Relaxed structures: AuSn2In2

The amount of As in AuSn2In2 was varied, by putting it in place of one In atom (site 2 of 2) in cells of 30 and 10 atoms. In each cell the atoms and the lattice relaxed.

As substituting for In (site 2 of 2) in AuSn2In2 (C222), 8.33% As, relaxed in r2SCAN:
30
Lattice="-6.4774 -6.4068 -0.006 3.289 -6.4623 -5.8648 3.3327 -6.4957 5.9263" pbc="T T T"
Au 0.024 -9.663 -5.845
Sn -2.126 -10.727 -4.342
Sn 2.191 -8.593 -4.329
In 2.211 -5.397 -1.578
Sn -0.951 -17.208 -1.528
In -2.051 -13.976 -1.502
In 2.276 -11.881 -1.511
Sn -1.018 -10.774 -1.497
Sn 1.179 -8.643 -1.485
As -2.082 -7.504 -1.475
Sn -1.096 -4.257 -1.548
Sn 1.091 -2.16 -1.537
Sn 1.236 -15.061 -1.437
Au -3.187 -9.604 -0.053
Au -0.051 -6.444 -0.067
Au 3.361 -9.728 0.03
Au 0.103 -12.919 0.079
In 2.192 -7.517 1.519
Sn 1.114 -4.309 1.48
Sn -0.972 -15.09 1.59
In 4.429 -11.891 1.572
In -2.094 -11.765 1.618
Sn 1.168 -10.73 1.552
Sn -1.037 -8.589 1.574
In -4.298 -7.492 1.568
In -2.149 -5.316 1.604
In 2.201 -14.004 1.775
In -0.812 -11.983 4.358
In 1.182 -7.568 4.352
Au -3.11 -12.885 5.89

As substituting for In (site 2 of 2) in AuSn2In2 (C222), 8.33% As, relaxed in PBEsol:
30
Lattice="-6.4514 -6.3894 -0.0001 3.2625 -6.4259 -5.7741 3.302 -6.466 5.84" pbc="T T T"
Au 0.012 -9.616 -5.751
Sn -2.147 -10.687 -4.28
Sn 2.187 -8.545 -4.274
In 2.207 -5.366 -1.55
Sn -0.963 -17.147 -1.492
In -2.087 -13.909 -1.473
In 2.263 -11.833 -1.477
Sn -1.012 -10.733 -1.468
Sn 1.137 -8.595 -1.46
Sn -1.078 -4.254 -1.522
Sn 1.076 -2.143 -1.505
Sn 1.178 -15.002 -1.392
As -2.086 -7.496 -1.426
Au -0.048 -6.421 -0.056
Au 3.323 -9.673 0.028
Au -3.176 -9.568 -0.044
Au 0.08 -12.86 0.082
Sn 1.128 -10.68 1.519
In 2.204 -7.474 1.506
Sn 1.094 -4.292 1.451
Sn -0.983 -15.014 1.564
In 4.357 -11.83 1.554
In -2.115 -11.709 1.604
Sn -1.033 -8.536 1.556
In -4.263 -7.465 1.552
In -2.159 -5.297 1.581
In 2.186 -13.95 1.752
In -0.824 -11.929 4.31
In 1.14 -7.547 4.287
Au -3.126 -12.842 5.81

As substituting for In (site 2 of 2) in AuSn2In2 (C222), 25% As, relaxed in r2SCAN:
10
Lattice="0.0663 -6.4443 0.0551 6.4739 -0.065 0.0538 3.2867 -0.0863 5.8719" pbc="T T T"
Sn 1.094 -4.279 1.461
Sn 5.382 -2.18 1.62
In 4.35 -5.367 1.672
In 2.095 -1.061 1.692
In 5.655 -5.63 4.378
Sn 8.722 -4.436 4.364
Sn 4.402 -2.278 4.432
As 7.633 -1.18 4.428
Au 6.575 -3.313 5.876
Au 9.717 -0.151 5.853

As substituting for In (site 2 of 2) in AuSn2In2 (C222), 25% As, relaxed in PBEsol:
10
Lattice="0.0468 -6.428 0.0883 6.4458 -0.0457 0.0529 3.272 -0.1074 5.7685" pbc="T T T"
Sn 1.061 -4.258 1.445
Sn 5.375 -2.135 1.6
In 4.297 -5.32 1.664
In 2.114 -1.043 1.66
In 5.619 -5.634 4.336
Sn 8.681 -4.455 4.305
Sn 4.346 -2.306 4.374
As 7.587 -1.212 4.376
Au 9.674 -0.154 5.75
Au 6.54 -3.304 5.788
